Relaxed structures: AgCu2Al5

In AgCu2Al5, every Al atom was replaced by Ga, Ru, In or Sn. Each began in the structure of AgCu2Al5, and the atoms and the lattice relaxed within its symmetry.

AgCu2Al5 (Cm), relaxed in r2SCAN:
{"group": "Cm", "cell": {"a": 8.996, "b": 2.806, "c": 9.534, "beta": 101.29}, "sites": [["Ag", "2a", 0.0114, 0, 0.5073], ["Al", "2a", 0.0012, 0.5, 0.2403], ["Al", "2a", 0.2414, 0.5, 0.1107], ["Al", "2a", 0.2589, 0, 0.3818], ["Al", "2a", 0.2649, 0.5, 0.657], ["Al", "2a", 0.4795, 0.5, 0.9689], ["Cu", "2a", 0.0052, 0.5, 0.7546], ["Cu", "2a", 0.2376, 0, 0.8794]]}

AgCu2Al5 (Cm), relaxed in PBEsol:
{"group": "Cm", "cell": {"a": 8.957, "b": 2.805, "c": 9.577, "beta": 101.53}, "sites": [["Ag", "2a", 0.0119, 0, 0.5083], ["Al", "2a", 0.002, 0.5, 0.2415], ["Al", "2a", 0.2418, 0.5, 0.1101], ["Al", "2a", 0.2603, 0, 0.3839], ["Al", "2a", 0.2638, 0.5, 0.6578], ["Al", "2a", 0.4789, 0.5, 0.9664], ["Cu", "2a", 0.0047, 0.5, 0.753], ["Cu", "2a", 0.2366, 0, 0.879]]}

AgCu2Al5 (Cm), relaxed in HSE06:
{"group": "Cm", "cell": {"a": 8.935, "b": 2.87, "c": 9.598, "beta": 100.67}, "sites": [["Ag", "2a", 0.0092, 0, 0.5085], ["Al", "2a", 0.002, 0.5, 0.2405], ["Al", "2a", 0.2429, 0.5, 0.1112], ["Al", "2a", 0.258, 0, 0.3816], ["Al", "2a", 0.2615, 0.5, 0.6541], ["Al", "2a", 0.4837, 0.5, 0.971], ["Cu", "2a", 0.0019, 0.5, 0.7554], ["Cu", "2a", 0.2408, 0, 0.8777]]}

AgCu2Ga5 (Cm), relaxed in PBEsol:
{"group": "Cm", "cell": {"a": 8.724, "b": 2.853, "c": 10.088, "beta": 101.34}, "sites": [["Ag", "2a", 0.0099, 0, 0.5196], ["Cu", "2a", 0.0038, 0.5, 0.7509], ["Cu", "2a", 0.2364, 0, 0.8739], ["Ga", "2a", 0.0057, 0.5, 0.2449], ["Ga", "2a", 0.2434, 0.5, 0.1019], ["Ga", "2a", 0.2598, 0, 0.3901], ["Ga", "2a", 0.2614, 0.5, 0.6624], ["Ga", "2a", 0.4796, 0.5, 0.9561]]}

AgCu2Ga5 (Cm), relaxed in HSE06:
{"group": "Cm", "cell": {"a": 8.93, "b": 2.916, "c": 9.993, "beta": 100.61}, "sites": [["Ag", "2a", 0.01, 0, 0.5168], ["Cu", "2a", 0.0023, 0.5, 0.7529], ["Cu", "2a", 0.2352, 0, 0.8757], ["Ga", "2a", 0.007, 0.5, 0.2424], ["Ga", "2a", 0.2439, 0.5, 0.1049], ["Ga", "2a", 0.2606, 0.5, 0.66], ["Ga", "2a", 0.2617, 0, 0.3849], ["Ga", "2a", 0.4793, 0.5, 0.9625]]}

AgCu2Ru5 (Cm), relaxed in PBEsol:
{"group": "Cm", "cell": {"a": 8.976, "b": 2.683, "c": 9.09, "beta": 103.16}, "sites": [["Ag", "2a", 0.0079, 0, 0.5065], ["Cu", "2a", 0.0118, 0.5, 0.7563], ["Cu", "2a", 0.2413, 0, 0.8742], ["Ru", "2a", 0.24, 0.5, 0.1259], ["Ru", "2a", 0.242, 0, 0.372], ["Ru", "2a", 0.2698, 0.5, 0.6377], ["Ru", "2a", 0.4893, 0.5, 0.9952], ["Ru", "2a", 0.498, 0, 0.2322]]}

AgCu2Ru5 (Cm), relaxed in HSE06:
{"group": "Cm", "cell": {"a": 9.01, "b": 2.657, "c": 9.258, "beta": 102.43}, "sites": [["Ag", "2a", 0.0047, 0, 0.5043], ["Cu", "2a", 0.0109, 0.5, 0.7577], ["Cu", "2a", 0.2461, 0, 0.8751], ["Ru", "2a", 0.0001, 0.5, 0.2301], ["Ru", "2a", 0.2368, 0, 0.3651], ["Ru", "2a", 0.2395, 0.5, 0.129], ["Ru", "2a", 0.2679, 0.5, 0.6376], ["Ru", "2a", 0.4941, 0.5, 0.0012]]}

AgCu2In5 (Cm), relaxed in PBEsol:
{"group": "Cm", "cell": {"a": 9.426, "b": 3.127, "c": 11.101, "beta": 102.28}, "sites": [["Ag", "2a", 0.0214, 0, 0.5382], ["Cu", "2a", 0.0198, 0.5, 0.7427], ["Cu", "2a", 0.2152, 0, 0.8627], ["In", "2a", 0.0062, 0.5, 0.2572], ["In", "2a", 0.2324, 0.5, 0.0914], ["In", "2a", 0.2726, 0, 0.4093], ["In", "2a", 0.2732, 0.5, 0.6649], ["In", "2a", 0.4592, 0.5, 0.9336]]}

AgCu2In5 (Cm), relaxed in HSE06:
{"group": "Cm", "cell": {"a": 9.555, "b": 3.216, "c": 11.133, "beta": 102.26}, "sites": [["Ag", "2a", 0.0199, 0, 0.5376], ["Cu", "2a", 0.0174, 0.5, 0.7432], ["Cu", "2a", 0.2172, 0, 0.8633], ["In", "2a", 0.0069, 0.5, 0.2568], ["In", "2a", 0.2339, 0.5, 0.0922], ["In", "2a", 0.2712, 0.5, 0.6644], ["In", "2a", 0.2724, 0, 0.4071], ["In", "2a", 0.4611, 0.5, 0.9353]]}

AgCu2Sn5 (Cm), unstable to distortion according to a learned potential, relaxed in PBEsol:
{"group": "Cm", "cell": {"a": 8.411, "b": 3.223, "c": 12.787, "beta": 99.28}, "sites": [["Ag", "2a", 0.0164, 0, 0.5453], ["Cu", "2a", 0.0054, 0.5, 0.7594], ["Cu", "2a", 0.2311, 0, 0.8329], ["Sn", "2a", 0.0032, 0.5, 0.2544], ["Sn", "2a", 0.237, 0.5, 0.0964], ["Sn", "2a", 0.2642, 0.5, 0.6645], ["Sn", "2a", 0.2711, 0, 0.4155], ["Sn", "2a", 0.4716, 0.5, 0.9316]]}

AgCu2Sn5 (Cm), unstable to distortion according to a learned potential, relaxed in HSE06:
{"group": "Cm", "cell": {"a": 8.685, "b": 3.229, "c": 12.741, "beta": 98.75}, "sites": [["Ag", "2a", 0.0166, 0, 0.5462], ["Cu", "2a", 0.0047, 0.5, 0.7554], ["Cu", "2a", 0.2301, 0, 0.8365], ["Sn", "2a", 0.0064, 0.5, 0.2563], ["Sn", "2a", 0.2366, 0.5, 0.0948], ["Sn", "2a", 0.2643, 0.5, 0.6637], ["Sn", "2a", 0.2703, 0, 0.4146], ["Sn", "2a", 0.4709, 0.5, 0.9324]]}

AgCu2Ga5 (Cm), held on the lattice of AgCu2Al5, relaxed in r2SCAN:
{"group": "Cm", "cell": {"a": 8.995, "b": 2.804, "c": 9.539, "beta": 101.26}, "sites": [["Ag", "2a", 0.0152, 0, 0.5116], ["Cu", "2a", 0.0045, 0.5, 0.7519], ["Cu", "2a", 0.2306, 0, 0.8789], ["Ga", "2a", 0.0061, 0.5, 0.2412], ["Ga", "2a", 0.2409, 0.5, 0.1085], ["Ga", "2a", 0.264, 0, 0.3845], ["Ga", "2a", 0.2645, 0.5, 0.6604], ["Ga", "2a", 0.4741, 0.5, 0.963]]}

AgCu2Ga5 (Cm), held on the lattice of AgCu2Al5, relaxed in PBEsol:
{"group": "Cm", "cell": {"a": 8.957, "b": 2.805, "c": 9.577, "beta": 101.54}, "sites": [["Ag", "2a", 0.0154, 0, 0.5115], ["Cu", "2a", 0.0052, 0.5, 0.7499], ["Cu", "2a", 0.2306, 0, 0.8789], ["Ga", "2a", 0.0053, 0.5, 0.242], ["Ga", "2a", 0.2408, 0.5, 0.1088], ["Ga", "2a", 0.2642, 0, 0.3871], ["Ga", "2a", 0.2645, 0.5, 0.6609], ["Ga", "2a", 0.474, 0.5, 0.9609]]}

AgCu2Ga5 (Cm), held on the lattice of AgCu2Al5, relaxed in HSE06:
{"group": "Cm", "cell": {"a": 8.937, "b": 2.871, "c": 9.594, "beta": 100.64}, "sites": [["Ag", "2a", 0.0117, 0, 0.5124], ["Cu", "2a", 0.0026, 0.5, 0.7528], ["Cu", "2a", 0.2351, 0, 0.8766], ["Ga", "2a", 0.0059, 0.5, 0.2427], ["Ga", "2a", 0.242, 0.5, 0.1081], ["Ga", "2a", 0.2618, 0.5, 0.6566], ["Ga", "2a", 0.262, 0, 0.3849], ["Ga", "2a", 0.4789, 0.5, 0.9659]]}
